Cs2Cu3MnO4 (Ibam)

The starting structure is that of Cs2Li3GaO4 (Ibam), with Ga replaced by Mn, and Li replaced by Cu.

Method
VASP relaxed the atoms and the lattice in PBE+U, with PBE PAW potentials (O, Mn_pv, Cu, Cs_sv), a 520 eV cutoff, Gaussian smearing of 0.05 eV, U = 3.9 eV on Mn d and 5×5×5 k-points along the computed cell's own vectors. r2SCAN was run once at that geometry, with no U, from the same starting spins. The spins are collinear and spin–orbit coupling is left out, so no moment has an orbital part. An atom's moment is the part within a sphere round it, so the atoms' moments needn't add up to the cell's. In a test, such moments on V to Ni lay typically 0.2 to 0.4 μB from measured ordered moments. In a test, a search of spin orders like the one below ended with antiparallel spins for three in four known antiferromagnets, and with parallel ones for seven in eight ferromagnets.

Computing times, on virtual CPUs of a shared server
Method | k-points | Work | Runs | Total CPU time
PBE+U (VASP) | 5×5×5 | 1 cell of 20 atoms, relaxed | 7 | 11 h
r2SCAN (VASP) | 5×5×5 | 1 cell of 20 atoms, fixed geometry | 1 | 2.7 h
A total includes any relaxation, mostly from another method's geometry, and further runs for band edges, spin states, other properties or references, whose cells and meshes can differ.

A machine-learned potential finds that the relaxed structure, once disturbed, distorts and gains about 128 meV per atom or more. In a metal, r2SCAN tends to overstate moments. The PBE+U formation energy is against the pure elements, each relaxed by the same method but with no U on Mn. It includes the fitted corrections of Wang et al. (2021) that the Materials Project uses: −0.687 eV for each O and −1.668 eV for each Mn. In a test on known compounds, such values lay typically 0.05 eV per atom from measured enthalpies, and over 0.18 in one case of ten. It doesn't show whether the crystal is stable against other compounds.

Structure
The crystal is orthorhombic (Ibam). Its 20-atom cell in JSON:
{"lattice_angstrom": [[-2.6942, 5.3739, 6.0316], [2.6942, -5.3739, 6.0316], [2.6942, 5.3739, -6.0316]], "species": ["O", "O", "O", "O", "O", "O", "O", "O", "Mn", "Mn", "Cu", "Cu", "Cu", "Cu", "Cu", "Cu", "Cs", "Cs", "Cs", "Cs"], "fractional": [[0.0491, 0.9271, 0.6289], [0.2018, 0.5729, 0.122], [0.7982, 0.4271, 0.878], [0.5491, 0.9202, 0.122], [0.9509, 0.0729, 0.3711], [0.7018, 0.5798, 0.6289], [0.4509, 0.0798, 0.878], [0.2982, 0.4202, 0.3711], [0.75, 0.75, 0.0], [0.25, 0.25, 0.0], [0.4913, 0.75, 0.7413], [0.9913, 0.25, 0.7413], [0.0087, 0.75, 0.2587], [0.25, 0.75, 0.5], [0.5087, 0.25, 0.2587], [0.75, 0.25, 0.5], [0.3701, 0.2345, 0.6046], [0.6299, 0.7655, 0.3954], [0.8701, 0.2655, 0.1357], [0.1299, 0.7345, 0.8643]]}

Spin moments in μB, in the same order of atoms:
PBE+U: 0.12 0.12 0.12 0.12 0.12 0.12 0.12 0.12 4.48 4.48 0.25 0.25 0.25 0.22 0.25 0.22 0.00 0.00 0.00 0.00
r2SCAN: 0.15 0.15 0.15 0.15 0.15 0.15 0.15 0.15 4.33 4.33 0.27 0.27 0.27 0.23 0.27 0.23 0.00 0.00 0.00 0.00

Results
Property | Method and value
Net spin moment of the 20-atom cell | PBE+U gives 12.00 μB, r2SCAN gives 11.99 μB
Formation energy | PBE+U gives −1.052 eV/atom
Volume | PBE+U gives 17.47 Å³ per atom

In PBE+U the state given has parallel spins, and no gap or one of under 0.1 eV. Its spins started with sizes of 5 μB on Mn and 1 μB on Cu. The crystal was first relaxed from a start with parallel spins, and one other pattern of signs was then tried at that geometry. The first state is the one given. The other had antiparallel spins that cancel, and lay 47 meV per atom of Mn above it. An order that wasn't tried may lie lower. The relaxation kept the symmetry of the atoms and their starting spins. Any distortions of under 0.02 Å were then averaged out.